Relaxed structures: WMo3

One point defect at a time was put into WMo3: Mo vacancy; W-on-Mo antisite; H interstitial. The perfect cell has 32 atoms. Its lattice was held, and the atoms relaxed.

A neutral Mo vacancy in WMo3 (Pm-3n), 32-atom cell, relaxed in r2SCAN:
{"group": "I-4m2", "cell": {"a": 10.069, "c": 10.069}, "sites": [["Mo", "2b", 0, 0, 0.5], ["Mo", "2c", 0, 0.5, 0.25], ["Mo", "2d", 0, 0.5, 0.75], ["Mo", "4e", 0, 0, 0.2393], ["Mo", "4f", 0, 0.5, 0.5017], ["Mo", "16j", 0.1246, 0.2494, 0.6257], ["Mo", "16j", 0.1254, 0.2501, 0.1255], ["W", "8i", 0, 0.2447, 0.8783], ["W", "8i", 0, 0.2493, 0.3753]]}

A neutral Mo vacancy in WMo3 (Pm-3n), 32-atom cell, relaxed in PBEsol:
{"group": "I-4m2", "cell": {"a": 10.01, "c": 10.01}, "sites": [["Mo", "2b", 0, 0, 0.5], ["Mo", "2c", 0, 0.5, 0.25], ["Mo", "2d", 0, 0.5, 0.75], ["Mo", "4e", 0, 0, 0.2381], ["Mo", "4f", 0, 0.5, 0.5017], ["Mo", "16j", 0.1247, 0.2493, 0.6259], ["Mo", "16j", 0.1254, 0.2504, 0.1254], ["W", "8i", 0, 0.245, 0.8783], ["W", "8i", 0, 0.2491, 0.3752]]}

A neutral W-on-Mo antisite in WMo3 (Pm-3n), 32-atom cell, relaxed in r2SCAN:
{"group": "I-4m2", "cell": {"a": 10.069, "c": 10.069}, "sites": [["Mo", "2b", 0, 0, 0.5], ["Mo", "2c", 0, 0.5, 0.25], ["Mo", "2d", 0, 0.5, 0.75], ["Mo", "4e", 0, 0, 0.2515], ["Mo", "4f", 0, 0.5, 0.0002], ["Mo", "16j", 0.1249, 0.2496, 0.1248], ["Mo", "16j", 0.1251, 0.2501, 0.6249], ["W", "2a", 0, 0, 0], ["W", "8i", 0, 0.2501, 0.8748], ["W", "8i", 0, 0.2502, 0.375]]}

A neutral W-on-Mo antisite in WMo3 (Pm-3n), 32-atom cell, relaxed in PBEsol:
{"group": "I-4m2", "cell": {"a": 10.01, "c": 10.01}, "sites": [["Mo", "2b", 0, 0, 0.5], ["Mo", "2c", 0, 0.5, 0.25], ["Mo", "2d", 0, 0.5, 0.75], ["Mo", "4e", 0, 0, 0.2516], ["Mo", "4f", 0, 0.5, 0.0003], ["Mo", "16j", 0.1249, 0.2496, 0.1249], ["Mo", "16j", 0.1251, 0.2501, 0.6249], ["W", "2a", 0, 0, 0], ["W", "8i", 0, 0.2502, 0.8748], ["W", "8i", 0, 0.2502, 0.375]]}

A neutral H interstitial in WMo3 (Pm-3n), 32-atom cell, relaxed in r2SCAN:
{"group": "R3", "cell": {"a": 14.24, "c": 8.72}, "sites": [["H", "3a", 0, 0, 0.7855], ["Mo", "9b", 0.0001, 0.1249, 0.2507], ["Mo", "9b", 0.0411, 0.7076, 0.5833], ["Mo", "9b", 0.0417, 0.8336, 0.0834], ["Mo", "9b", 0.0418, 0.2089, 0.5828], ["Mo", "9b", 0.0419, 0.3334, 0.0835], ["Mo", "9b", 0.1297, 0.1296, 0.749], ["Mo", "9b", 0.1657, 0.4569, 0.5846], ["Mo", "9b", 0.1666, 0.7085, 0.0835], ["W", "3a", 0, 0, 0.0029], ["W", "3a", 0, 0, 0.4998], ["W", "9b", 0.0006, 0.5004, 0.0001], ["W", "9b", 0.1669, 0.8331, 0.8335]]}

A neutral H interstitial in WMo3 (Pm-3n), 32-atom cell, relaxed in PBEsol:
{"group": "R3", "cell": {"a": 14.156, "c": 8.669}, "sites": [["H", "3a", 0, 0, 0.7826], ["Mo", "9b", 0.0001, 0.1248, 0.2508], ["Mo", "9b", 0.041, 0.7075, 0.5835], ["Mo", "9b", 0.0417, 0.2089, 0.5829], ["Mo", "9b", 0.0417, 0.8336, 0.0834], ["Mo", "9b", 0.0419, 0.3334, 0.0836], ["Mo", "9b", 0.1301, 0.13, 0.7491], ["Mo", "9b", 0.1658, 0.4571, 0.5845], ["Mo", "9b", 0.1667, 0.7085, 0.0838], ["W", "3a", 0, 0, 0.0026], ["W", "3a", 0, 0, 0.5004], ["W", "9b", 0.0008, 0.5004, 0.0002], ["W", "9b", 0.167, 0.334, 0.8336]]}
